Relaxed structures: Fe2GeS2Se

Films of Fe2GeS2Se with (010) faces were cut to different thicknesses. Each has the bulk's composition, and bare surfaces. Indices refer to the conventional cell of the ordered crystal (Pc). The in-plane lattice was held at the bulk's, and all atoms relaxed.

The (010) surface of Fe2GeS2Se (Pc), 5.6 Å film, relaxed in PBEsol (GPAW) (doubtful):
12
Lattice="5.7288 0.0008 0 -2.1756 5.2831 0 0 0 17.3987" pbc="T T F"
S 1.721 0.729 6.317
Ge 3.625 3.334 6.802
Fe -0.031 4.249 7.414
Fe 3.438 1.132 7.459
Se -0.077 1.898 7.835
S 1.983 4.509 8.067
S -0.881 4.509 9.331
Se 2.787 1.898 9.563
Fe 0.574 1.132 9.94
Fe 2.834 4.249 9.985
Ge 0.76 3.334 10.597
S 4.586 0.729 11.081

The (010) surface of Fe2GeS2Se (Pc), 11.2 Å film, relaxed in PBEsol (GPAW) (doubtful):
24
Lattice="5.7288 0.0008 0 -2.1756 5.2831 0 0 0 23.0156" pbc="T T F"
S 1.662 0.749 6.356
Ge 3.686 3.303 6.762
Fe 3.452 1.111 7.392
Fe -0.032 4.263 7.406
Se -0.065 1.889 7.891
S 2.008 4.488 8.008
Se 2.779 1.918 9.397
S -0.84 4.476 9.362
Fe 2.853 4.186 10.008
Fe 0.695 1.125 10.135
S 4.416 0.75 10.907
Ge 0.704 3.444 10.865
S 1.552 0.75 12.109
Ge 3.569 3.445 12.15
Fe 3.559 1.125 12.88
Fe -0.012 4.186 13.008
Se -0.085 1.918 13.619
S 2.025 4.476 13.653
S -0.856 4.488 15.008
Se 2.799 1.89 15.124
Fe 0.588 1.111 15.624
Fe 2.833 4.263 15.61
Ge 0.822 3.302 16.254
S 4.527 0.75 16.659

The (010) surface of Fe2GeS2Se (Pc), 16.9 Å film, relaxed in PBEsol (GPAW) (doubtful):
36
Lattice="5.7288 0.0008 0 -2.1756 5.2831 0 0 0 28.6326" pbc="T T F"
S 1.669 0.744 6.342
Ge 3.689 3.302 6.755
Fe 3.456 1.11 7.381
Fe -0.027 4.259 7.395
Se -0.061 1.886 7.88
S 2.011 4.487 7.996
Se 2.781 1.916 9.386
S -0.83 4.469 9.355
Fe 2.86 4.18 9.99
Fe 0.701 1.119 10.134
S 4.42 0.745 10.89
Ge 0.713 3.438 10.864
S 1.543 0.745 12.103
Ge 3.56 3.454 12.138
Fe 3.563 1.123 12.881
Fe -0.028 4.191 12.991
Se -0.064 1.915 13.645
S 2.023 4.471 13.644
Se 2.8 1.916 14.988
S -0.842 4.471 14.988
Fe 2.837 4.191 15.642
Fe 0.699 1.122 15.752
S 4.408 0.746 16.53
Ge 0.695 3.454 16.494
S 1.555 0.744 17.742
Ge 3.578 3.439 17.768
Fe 3.565 1.12 18.499
Fe -0.004 4.18 18.642
Se -0.083 1.915 19.247
S 2.034 4.469 19.278
S -0.853 4.487 20.637
Se 2.804 1.887 20.753
Fe 2.837 4.259 21.238
Fe 0.592 1.11 21.251
Ge 0.824 3.301 21.878
S 4.533 0.745 22.29
